Relaxed structures: CaMg5La2

Films of CaMg5La2 with (100) faces were cut to different thicknesses. Each has the bulk's composition, and bare surfaces. Indices refer to the conventional cell of the ordered crystal (I4/mmm). The in-plane lattice was held at the bulk's, and all atoms relaxed.

CaMg5La2 (I4/mmm), relaxed in PBEsol:
{"group": "I4/mmm", "cell": {"a": 4.963, "c": 18.013}, "sites": [["Ca", "2a", 0, 0, 0], ["La", "4e", 0, 0, 0.2574], ["Mg", "2b", 0, 0, 0.5], ["Mg", "8g", 0, 0.5, 0.1167]]}

The (100) surface of CaMg5La2 (I4/mmm), 5.0 Å film, relaxed in r2SCAN:
16
Lattice="17.5044 0 0 0 5.1348 0 0 0 15.4818" pbc="T T F"
Ca 8.752 2.567 5.489
Mg 6.518 0 6.217
Mg 10.987 0 6.217
La 4.141 2.567 6.618
La 13.364 2.567 6.618
Mg 1.757 0 7.168
Mg 15.747 0 7.168
Mg 0 2.567 7.207
Mg 8.752 0 8.274
Mg 6.995 2.567 8.313
Mg 10.509 2.567 8.313
La 4.611 0 8.864
La 12.893 0 8.864
Mg 2.234 2.567 9.264
Mg 15.27 2.567 9.264
Ca 0 0 9.992

The (100) surface of CaMg5La2 (I4/mmm), 5.0 Å film, relaxed in PBEsol:
16
Lattice="18.0129 0 0 0 4.9633 0 0 0 15.4818" pbc="T T F"
Ca 9.006 2.482 5.589
Mg 6.652 0 6.163
Mg 11.36 0 6.163
La 4.315 2.482 6.787
La 13.698 2.482 6.787
Mg 1.833 0 7.151
Mg 16.18 0 7.151
Mg 0 2.482 7.361
Mg 9.006 0 8.121
Mg 7.173 2.482 8.331
Mg 10.84 2.482 8.331
La 4.691 0 8.694
La 13.322 0 8.694
Mg 2.354 2.482 9.318
Mg 15.659 2.482 9.318
Ca 0 0 9.893

The (100) surface of CaMg5La2 (I4/mmm), 7.4 Å film, relaxed in r2SCAN:
24
Lattice="17.5044 0 0 0 5.1348 0 0 0 17.9636" pbc="T T F"
Ca 8.752 2.567 6.337
Mg 1.821 0 6.361
Mg 15.684 0 6.361
La 4.131 2.567 6.459
La 13.374 2.567 6.459
Mg 0 2.567 6.55
Mg 6.579 0 6.704
Mg 10.925 0 6.704
Ca 0 0 8.982
La 4.313 0 8.982
Mg 8.752 0 8.982
La 13.192 0 8.982
Mg 1.928 2.567 8.982
Mg 6.638 2.567 8.982
Mg 10.866 2.567 8.982
Mg 15.576 2.567 8.982
Mg 6.579 0 11.26
Mg 10.925 0 11.26
Mg 0 2.567 11.413
La 4.131 2.567 11.505
La 13.374 2.567 11.505
Mg 1.821 0 11.602
Mg 15.684 0 11.602
Ca 8.752 2.567 11.627

The (100) surface of CaMg5La2 (I4/mmm), 7.4 Å film, relaxed in PBEsol:
24
Lattice="18.0129 0 0 0 4.9633 0 0 0 17.9636" pbc="T T F"
Mg 1.917 0 6.43
Mg 16.096 0 6.43
Ca 9.006 2.482 6.362
Mg 0 2.482 6.562
La 4.278 2.482 6.693
La 13.735 2.482 6.693
Mg 6.753 0 6.839
Mg 11.26 0 6.839
Ca 0 0 8.982
La 4.283 0 8.982
Mg 9.006 0 8.982
La 13.73 0 8.982
Mg 1.926 2.482 8.982
Mg 6.823 2.482 8.982
Mg 11.19 2.482 8.982
Mg 16.087 2.482 8.982
Mg 6.753 0 11.124
Mg 11.26 0 11.124
La 4.278 2.482 11.27
La 13.735 2.482 11.27
Mg 0 2.482 11.402
Mg 1.917 0 11.533
Mg 16.096 0 11.533
Ca 9.006 2.482 11.602

The (100) surface of CaMg5La2 (I4/mmm), 9.9 Å film, relaxed in r2SCAN:
32
Lattice="17.5044 0 0 0 5.1348 0 0 0 20.4454" pbc="T T F"
Ca 8.752 2.567 5.917
La 4.147 2.567 6.374
La 13.358 2.567 6.374
Mg 6.608 0 6.499
Mg 10.896 0 6.499
Mg 1.82 0 6.61
Mg 15.685 0 6.61
Mg 0 2.567 6.637
Mg 6.744 2.567 8.615
Mg 10.761 2.567 8.615
Mg 8.752 0 8.853
La 4.498 0 9.006
La 13.007 0 9.006
Mg 1.999 2.567 8.962
Mg 15.506 2.567 8.962
Ca 0 0 9.243
Ca 8.752 2.567 11.202
La 4.254 2.567 11.44
La 13.25 2.567 11.44
Mg 6.753 0 11.484
Mg 10.751 0 11.484
Mg 0 2.567 11.593
Mg 2.008 0 11.83
Mg 15.496 0 11.83
Mg 8.752 0 13.808
Mg 6.932 2.567 13.835
Mg 10.572 2.567 13.835
Mg 2.144 2.567 13.946
Mg 15.361 2.567 13.946
La 4.605 0 14.071
La 12.899 0 14.071
Ca 0 0 14.529

The (100) surface of CaMg5La2 (I4/mmm), 9.9 Å film, relaxed in PBEsol:
32
Lattice="18.0129 0 0 0 4.9633 0 0 0 20.4454" pbc="T T F"
Ca 9.006 2.482 6.141
Mg 6.742 0 6.613
Mg 11.271 0 6.613
Mg 1.912 0 6.674
Mg 16.101 0 6.674
La 4.251 2.482 6.67
La 13.761 2.482 6.67
Mg 0 2.482 6.827
Mg 9.006 0 8.82
Mg 6.881 2.482 8.769
Mg 11.132 2.482 8.769
La 4.491 0 8.957
La 13.522 0 8.957
Ca 0 0 9.216
Mg 2.084 2.482 9.181
Mg 15.928 2.482 9.181
Ca 9.006 2.482 11.23
Mg 6.922 0 11.264
Mg 11.091 0 11.264
La 4.516 2.482 11.488
La 13.497 2.482 11.488
Mg 0 2.482 11.625
Mg 2.125 0 11.676
Mg 15.888 0 11.676
Mg 9.006 0 13.618
La 4.755 0 13.775
La 13.258 0 13.775
Mg 2.264 2.482 13.833
Mg 7.095 2.482 13.771
Mg 10.918 2.482 13.771
Mg 15.749 2.482 13.833
Ca 0 0 14.305

The (100) surface of CaMg5La2 (I4/mmm), 12.4 Å film, relaxed in r2SCAN:
40
Lattice="17.5044 0 0 0 5.1348 0 0 0 22.9272" pbc="T T F"
Ca 8.752 2.567 5.956
La 4.241 2.567 6.362
La 13.263 2.567 6.362
Mg 1.885 0 6.493
Mg 6.695 0 6.479
Mg 10.81 0 6.479
Mg 15.62 0 6.493
Mg 0 2.567 6.602
Mg 6.825 2.567 8.731
Mg 10.68 2.567 8.731
La 4.593 0 8.918
Mg 8.752 0 8.918
La 12.911 0 8.918
Mg 2.053 2.567 8.927
Mg 15.451 2.567 8.927
Ca 0 0 9.034
Mg 2.08 0 11.464
Mg 6.78 0 11.464
Mg 10.724 0 11.464
Mg 15.424 0 11.464
Mg 0 2.567 11.464
La 4.275 2.567 11.464
Ca 8.752 2.567 11.464
La 13.229 2.567 11.464
Ca 0 0 13.894
La 4.593 0 14.009
Mg 8.752 0 14.009
La 12.911 0 14.009
Mg 2.053 2.567 14.001
Mg 15.451 2.567 14.001
Mg 6.825 2.567 14.196
Mg 10.68 2.567 14.196
Mg 0 2.567 16.325
Mg 1.885 0 16.434
Mg 6.695 0 16.448
Mg 10.81 0 16.448
Mg 15.62 0 16.434
La 4.241 2.567 16.565
La 13.263 2.567 16.565
Ca 8.752 2.567 16.971

The (100) surface of CaMg5La2 (I4/mmm), 12.4 Å film, relaxed in PBEsol:
40
Lattice="18.0129 0 0 0 4.9633 0 0 0 22.9272" pbc="T T F"
Ca 9.006 2.482 6.231
Mg 2.007 0 6.623
Mg 16.005 0 6.623
La 4.366 2.482 6.611
La 13.647 2.482 6.611
Mg 6.83 0 6.654
Mg 11.182 0 6.654
Mg 0 2.482 6.707
Mg 6.935 2.482 8.897
Mg 11.077 2.482 8.897
La 4.603 0 8.984
Mg 9.006 0 8.98
La 13.409 0 8.984
Mg 2.114 2.482 9.033
Mg 15.899 2.482 9.033
Ca 0 0 9.067
Mg 2.143 0 11.464
Mg 6.893 0 11.464
Mg 11.119 0 11.464
Mg 15.87 0 11.464
Mg 0 2.482 11.464
La 4.421 2.482 11.464
Ca 9.006 2.482 11.464
La 13.592 2.482 11.464
Ca 0 0 13.86
La 4.603 0 13.943
Mg 9.006 0 13.947
La 13.409 0 13.943
Mg 2.114 2.482 13.895
Mg 15.899 2.482 13.895
Mg 6.935 2.482 14.03
Mg 11.077 2.482 14.03
Mg 0 2.482 16.22
Mg 2.007 0 16.305
Mg 6.83 0 16.273
Mg 11.182 0 16.273
Mg 16.005 0 16.305
La 4.366 2.482 16.317
La 13.647 2.482 16.317
Ca 9.006 2.482 16.696
